Relaxed structures: CdAl4

A uniaxial stress strained CdAl4 along [11-20]. Positive strain is tensile. Indices refer to the conventional cell of the ordered crystal (R-3m). On the cubic axes of the simpler crystal in which Al and Cd aren't told apart, [11-20] is of the type <110>. The atoms and the rest of the lattice relaxed, so that the only stress is the imposed one.

CdAl4 (R-3m), -1% uniaxial strain along [11-20], relaxed in PBEsol (VASP):
{"group": "C2/m", "cell": {"a": 5.016, "b": 2.85, "c": 12.25, "beta": 97.45}, "sites": [["Al", "4i", 0.0892, 0.5, 0.7848], ["Al", "4i", 0.1967, 0, 0.5941], ["Cd", "2a", 0, 0, 0]]}

CdAl4 (R-3m), +1% uniaxial strain along [11-20], relaxed in PBEsol (VASP):
{"group": "C2/m", "cell": {"a": 4.982, "b": 2.908, "c": 12.121, "beta": 98.02}, "sites": [["Al", "4i", 0.0982, 0.5, 0.7855], ["Al", "4i", 0.1988, 0, 0.5945], ["Cd", "2a", 0, 0, 0]]}

CdAl4 (R-3m), +2% uniaxial strain along [11-20], relaxed in PBEsol (VASP):
{"group": "C2/m", "cell": {"a": 4.961, "b": 2.937, "c": 12.078, "beta": 98.2}, "sites": [["Al", "4i", 0.1016, 0.5, 0.7855], ["Al", "4i", 0.1995, 0, 0.5947], ["Cd", "2a", 0, 0, 0]]}

CdAl4 (R-3m), +2% uniaxial strain along [11-20], other dimensions held, relaxed in PBEsol (VASP):
{"group": "C2/m", "cell": {"a": 4.987, "b": 2.937, "c": 12.22, "beta": 97.82}, "sites": [["Al", "4i", 0.0991, 0.5, 0.7848], ["Al", "4i", 0.1991, 0, 0.5942], ["Cd", "2a", 0, 0, 0]]}
